Relaxed structures: PbCdSnTe3

One point defect at a time was put into PbCdSnTe3: Cd vacancy (site 1 of 2); Pb-on-Te antisite (next to 3 Cd, 2 Pb and 1 Sn). The perfect cell has 36 atoms. Its lattice was held, and the atoms relaxed.

PbCdSnTe3 (P1), relaxed in PBEsol:
36
Lattice="-2.0361 4.4305 8.5549 9.6315 -2.2251 -0.0049 2.0246 8.8692 -8.5619" pbc="T T T"
Pb 11.124 4.429 -6.418
Te 4.613 6.64 -5.778
Sn 7.621 6.653 -4.978
Te 10.595 2.214 -4.132
Te 10.591 6.647 -4.135
Pb 4.11 4.422 -3.57
Pb 4.106 8.855 -3.572
Te 7.177 4.431 -2.751
Te 7.174 8.864 -2.753
Cd 0.552 2.219 -2.096
Cd 0.549 6.652 -2.098
Cd 0.545 11.085 -2.1
Te 3.546 2.209 -1.398
Te 3.542 6.642 -1.401
Te 3.538 11.076 -1.403
Cd 6.57 2.217 -0.729
Cd 6.567 6.65 -0.731
Cd 6.563 11.083 -0.733
Te 9.558 6.642 -0.152
Te 9.562 2.209 -0.15
Sn 2.988 -0.008 0.667
Sn 2.985 4.425 0.665
Sn 2.981 8.858 0.663
Te 6.027 -0.001 1.319
Te 6.024 4.433 1.316
Te 6.02 8.866 1.314
Pb 9.096 -0.007 2.142
Pb 9.092 4.426 2.139
Te 2.585 2.204 2.781
Te 2.581 6.637 2.779
Sn 5.592 2.217 3.582
Sn 5.588 6.65 3.579
Te 8.563 2.211 4.425
Pb 2.078 4.419 4.987
Te 5.145 4.428 5.807
Te 7.53 2.206 8.408

A neutral Cd vacancy (site 1 of 2) in PbCdSnTe3 (P1), 36-atom cell, relaxed in PBEsol:
35
Lattice="-2.0361 4.4305 8.5549 9.6315 -2.2251 -0.0049 2.0246 8.8692 -8.5619" pbc="T T T"
Te 4.613 6.648 -5.753
Sn 7.629 6.706 -4.967
Te 10.605 6.613 -4.196
Te 10.586 2.227 -4.139
Pb 4.111 4.423 -3.563
Pb 4.132 8.888 -3.526
Te 7.189 4.448 -2.769
Te 7.248 8.773 -2.82
Cd 0.558 6.656 -2.121
Cd 0.535 11.084 -2.104
Te 3.525 2.217 -1.376
Te 3.532 6.63 -1.395
Te 3.355 11.057 -1.406
Cd 6.547 2.192 -0.763
Cd 6.593 6.673 -0.69
Te 9.579 6.591 -0.164
Te 9.581 2.224 -0.138
Sn 2.899 -0.016 0.641
Sn 2.971 4.425 0.679
Sn 3.026 8.863 0.7
Te 6.025 4.433 1.335
Te 6.02 8.784 1.305
Te 6.029 0.097 1.421
Pb 9.065 -0.031 2.091
Pb 9.098 4.408 2.135
Pb 9.063 8.883 2.092
Te 2.61 2.205 2.82
Te 2.586 6.618 2.819
Sn 5.616 2.164 3.54
Sn 5.591 6.665 3.569
Te -1.039 4.451 4.428
Pb 2.116 4.376 5.044
Te 5.177 4.572 5.788
Cd 8.092 4.413 6.402
Te 7.581 2.233 8.42

A neutral Pb-on-Te antisite (next to 3 Cd, 2 Pb and 1 Sn) in PbCdSnTe3 (P1), 36-atom cell, relaxed in PBEsol:
36
Lattice="-2.0361 4.4305 8.5549 9.6315 -2.2251 -0.0049 2.0246 8.8692 -8.5619" pbc="T T T"
Te 4.58 6.651 -5.77
Sn 7.604 6.663 -4.947
Te 10.615 2.302 -4.203
Te 10.573 6.656 -4.136
Pb 4.135 4.447 -3.553
Pb 4.113 8.85 -3.546
Te 7.162 8.814 -2.769
Te 7.187 4.452 -2.711
Cd 0.682 2.357 -2.227
Cd 0.551 6.667 -2.12
Cd 0.572 10.953 -2.074
Te 3.648 2.221 -1.352
Te 3.508 6.644 -1.378
Te 3.609 11.082 -1.354
Cd 6.601 2.216 -0.721
Cd 6.565 6.636 -0.695
Cd 6.484 11.041 -0.659
Te 9.549 2.256 -0.135
Te 9.555 6.598 -0.061
Sn 2.92 0.024 0.668
Sn 2.986 4.435 0.701
Sn 2.98 8.854 0.703
Te 5.927 0.013 1.336
Te 6.01 4.432 1.371
Te 6.022 8.786 1.354
Pb 9.108 8.974 1.978
Pb 9.096 -0.041 2.058
Pb 9.078 4.371 2.164
Te 2.541 2.209 2.805
Te 2.556 6.646 2.813
Sn 5.586 2.193 3.6
Sn 5.579 6.614 3.61
Te 8.572 2.07 4.392
Pb 2.119 4.425 5.022
Te 5.171 4.42 5.819
Pb 7.496 2.305 8.069
